Relaxed structures: Bi2SiO5

A uniaxial stress strained Bi2SiO5 along [100]. Positive strain is tensile. The atoms and the rest of the lattice relaxed, so that the only stress is the imposed one.

Bi2SiO5 (Cmc21), relaxed in r2SCAN+D3(BJ)-ATM+SOC (our DFT code):
{"group": "Cmc2_1", "cell": {"a": 15.19, "b": 5.474, "c": 5.324}, "sites": [["Bi", "8b", 0.1647, 0.2182, 0.9988], ["O", "4a", 0, 0.4763, 0.289], ["O", "8b", 0.0911, 0.1739, 0.5764], ["O", "8b", 0.2481, 0.0138, 0.2736], ["Si", "4a", 0, 0.3223, 0.5556]]}

Bi2SiO5 (Cmc21), relaxed in optB88-vdW (CP2K):
{"group": "Cmc2_1", "cell": {"a": 15.363, "b": 5.582, "c": 5.39}, "sites": [["Bi", "8b", 0.1648, 0.2236, 0.0067], ["O", "4a", 0, 0.4675, 0.2775], ["O", "8b", 0.0916, 0.1815, 0.5748], ["O", "8b", 0.2491, 0.4916, 0.7751], ["Si", "4a", 0, 0.3229, 0.551]]}

Bi2SiO5 (Cmc21), -1% uniaxial strain along [100], relaxed in r2SCAN (our DFT code):
{"group": "Cmc2_1", "cell": {"a": 15.084, "b": 5.512, "c": 5.345}, "sites": [["Bi", "8b", 0.1653, 0.2178, 0.9978], ["O", "4a", 0, 0.4787, 0.2921], ["O", "8b", 0.0915, 0.175, 0.5767], ["O", "8b", 0.2497, 0.0127, 0.2721], ["Si", "4a", 0, 0.323, 0.5568]]}

Bi2SiO5 (Cmc21), -1% uniaxial strain along [100], relaxed in PBEsol (our DFT code):
{"group": "Cmc2_1", "cell": {"a": 15.018, "b": 5.504, "c": 5.333}, "sites": [["Bi", "8b", 0.1652, 0.2199, 0.0015], ["O", "4a", 0, 0.4709, 0.2842], ["O", "8b", 0.0926, 0.1747, 0.5785], ["O", "8b", 0.2488, 0.4912, 0.7715], ["Si", "4a", 0, 0.3219, 0.555]]}

Bi2SiO5 (Cmc21), -1% uniaxial strain along [100], relaxed in r2SCAN+D3(BJ)-ATM+SOC (our DFT code):
{"group": "Cmc2_1", "cell": {"a": 15.04, "b": 5.498, "c": 5.329}, "sites": [["Bi", "8b", 0.1646, 0.2171, 0.0002], ["O", "4a", 0, 0.4774, 0.2888], ["O", "8b", 0.0918, 0.1749, 0.5748], ["O", "8b", 0.249, 0.0131, 0.2743], ["Si", "4a", 0, 0.3231, 0.5546]]}

Bi2SiO5 (Cmc21), -1% uniaxial strain along [100], relaxed in optB88-vdW (CP2K):
{"group": "Cmc2_1", "cell": {"a": 15.209, "b": 5.605, "c": 5.398}, "sites": [["Bi", "8b", 0.1646, 0.2227, 0.0072], ["O", "4a", 0, 0.4687, 0.2779], ["O", "8b", 0.0921, 0.1818, 0.5741], ["O", "8b", 0.2484, 0.4917, 0.7755], ["Si", "4a", 0, 0.3235, 0.5505]]}

Bi2SiO5 (Cmc21), -2% uniaxial strain along [100], relaxed in r2SCAN (our DFT code):
{"group": "Cmc2_1", "cell": {"a": 14.932, "b": 5.536, "c": 5.35}, "sites": [["Bi", "8b", 0.1652, 0.2167, 0.9992], ["O", "4a", 0, 0.4797, 0.2918], ["O", "8b", 0.0922, 0.1759, 0.5751], ["O", "8b", 0.2495, 0.488, 0.7729], ["Si", "4a", 0, 0.3238, 0.5557]]}

Bi2SiO5 (Cmc21), -2% uniaxial strain along [100], relaxed in PBEsol (our DFT code):
{"group": "Cmc2_1", "cell": {"a": 14.866, "b": 5.528, "c": 5.338}, "sites": [["Bi", "8b", 0.1651, 0.2189, 0.0026], ["O", "4a", 0, 0.4724, 0.2844], ["O", "8b", 0.0933, 0.1754, 0.5769], ["O", "8b", 0.248, 0.4915, 0.7723], ["Si", "4a", 0, 0.3226, 0.5541]]}

Bi2SiO5 (Cmc21), -2% uniaxial strain along [100], relaxed in r2SCAN+D3(BJ)-ATM+SOC (our DFT code):
{"group": "Cmc2_1", "cell": {"a": 14.888, "b": 5.523, "c": 5.334}, "sites": [["Bi", "8b", 0.1644, 0.216, 0.0015], ["O", "4a", 0, 0.4787, 0.2889], ["O", "8b", 0.0925, 0.1759, 0.5733], ["O", "8b", 0.2499, 0.0123, 0.2749], ["Si", "4a", 0, 0.3239, 0.5537]]}

Bi2SiO5 (Cmc21), -2% uniaxial strain along [100], relaxed in optB88-vdW (CP2K):
{"group": "Cmc2_1", "cell": {"a": 15.055, "b": 5.629, "c": 5.406}, "sites": [["Bi", "8b", 0.1645, 0.2218, 0.0074], ["O", "4a", 0, 0.4699, 0.2785], ["O", "8b", 0.0927, 0.182, 0.5736], ["O", "8b", 0.2479, 0.4917, 0.7756], ["Si", "4a", 0, 0.3242, 0.5502]]}

Bi2SiO5 (Cmc21), -3% uniaxial strain along [100], relaxed in r2SCAN (our DFT code):
{"group": "Cmc2_1", "cell": {"a": 14.78, "b": 5.56, "c": 5.355}, "sites": [["Bi", "8b", 0.1651, 0.2157, 0.0007], ["O", "4a", 0, 0.4808, 0.2915], ["O", "8b", 0.0929, 0.1767, 0.5735], ["O", "8b", 0.2487, 0.4886, 0.7737], ["Si", "4a", 0, 0.3246, 0.5547]]}

Bi2SiO5 (Cmc21), -3% uniaxial strain along [100], relaxed in PBEsol (our DFT code):
{"group": "Cmc2_1", "cell": {"a": 14.715, "b": 5.553, "c": 5.344}, "sites": [["Bi", "8b", 0.1649, 0.2178, 0.0038], ["O", "4a", 0, 0.4741, 0.2847], ["O", "8b", 0.094, 0.1761, 0.5752], ["O", "8b", 0.2473, 0.4919, 0.7731], ["Si", "4a", 0, 0.3232, 0.5532]]}

Bi2SiO5 (Cmc21), -3% uniaxial strain along [100], relaxed in r2SCAN+D3(BJ)-ATM+SOC (our DFT code):
{"group": "Cmc2_1", "cell": {"a": 14.736, "b": 5.548, "c": 5.34}, "sites": [["Bi", "8b", 0.1643, 0.2148, 0.0027], ["O", "4a", 0, 0.48, 0.289], ["O", "8b", 0.0932, 0.1769, 0.5718], ["O", "8b", 0.2492, 0.4883, 0.7756], ["Si", "4a", 0, 0.3248, 0.5528]]}

Bi2SiO5 (Cmc21), -3% uniaxial strain along [100], relaxed in optB88-vdW (CP2K):
{"group": "Cmc2_1", "cell": {"a": 14.901, "b": 5.653, "c": 5.417}, "sites": [["Bi", "8b", 0.1643, 0.2207, 0.007], ["O", "4a", 0, 0.4742, 0.2823], ["O", "8b", 0.0933, 0.182, 0.572], ["O", "8b", 0.2474, 0.4915, 0.7755], ["Si", "4a", 0, 0.3246, 0.5505]]}

Bi2SiO5 (Cmc21), -3% uniaxial strain along [100], other dimensions held, relaxed in r2SCAN (our DFT code):
{"group": "Cmc2_1", "cell": {"a": 14.78, "b": 5.49, "c": 5.341}, "sites": [["Bi", "8b", 0.1647, 0.2183, 0.0066], ["O", "4a", 0, 0.4786, 0.2866], ["O", "8b", 0.0932, 0.1756, 0.5705], ["O", "8b", 0.2489, 0.4911, 0.775], ["Si", "4a", 0, 0.323, 0.5514]]}

Bi2SiO5 (Cmc21), -3% uniaxial strain along [100], other dimensions held, relaxed in PBEsol (our DFT code):
{"group": "Cmc2_1", "cell": {"a": 14.715, "b": 5.481, "c": 5.327}, "sites": [["Bi", "8b", 0.1645, 0.2207, 0.0094], ["O", "4a", 0, 0.47, 0.2781], ["O", "8b", 0.0943, 0.1755, 0.5728], ["O", "8b", 0.2477, 0.4936, 0.775], ["Si", "4a", 0, 0.3218, 0.5496]]}

Bi2SiO5 (Cmc21), -3% uniaxial strain along [100], other dimensions held, relaxed in r2SCAN+D3(BJ)-ATM+SOC (our DFT code):
{"group": "Cmc2_1", "cell": {"a": 14.736, "b": 5.473, "c": 5.323}, "sites": [["Bi", "8b", 0.164, 0.2178, 0.0092], ["O", "4a", 0, 0.4784, 0.2844], ["O", "8b", 0.0935, 0.1755, 0.5681], ["O", "8b", 0.2496, 0.491, 0.7769], ["Si", "4a", 0, 0.3229, 0.5494]]}

Bi2SiO5 (Cmc21), -3% uniaxial strain along [100], other dimensions held, relaxed in optB88-vdW (CP2K):
{"group": "Cmc2_1", "cell": {"a": 14.901, "b": 5.583, "c": 5.39}, "sites": [["Bi", "8b", 0.1639, 0.2231, 0.0144], ["O", "4a", 0, 0.4731, 0.2769], ["O", "8b", 0.0937, 0.1813, 0.5669], ["O", "8b", 0.2476, 0.4934, 0.778], ["Si", "4a", 0, 0.3227, 0.5464]]}
